Relaxed structures: CrFeO3

In CrFeO3, every Fe atom was replaced by Mn or Co. Each began in the structure of CrFeO3, and the atoms and the lattice relaxed within its symmetry.

CrMnO3 (R3), spin-polarized, relaxed in PBE (VASP):
{"group": "R3", "cell": {"a": 5.026, "c": 13.558}, "sites": [["Cr", "3a", 0, 0, 0.1559], ["Cr", "3a", 0, 0, 0.65], ["Mn", "3a", 0, 0, 0.3571], ["Mn", "3a", 0, 0, 0.8457], ["O", "9b", 0.0161, 0.6697, 0.9122], ["O", "9b", 0.0172, 0.3037, 0.7516]]}
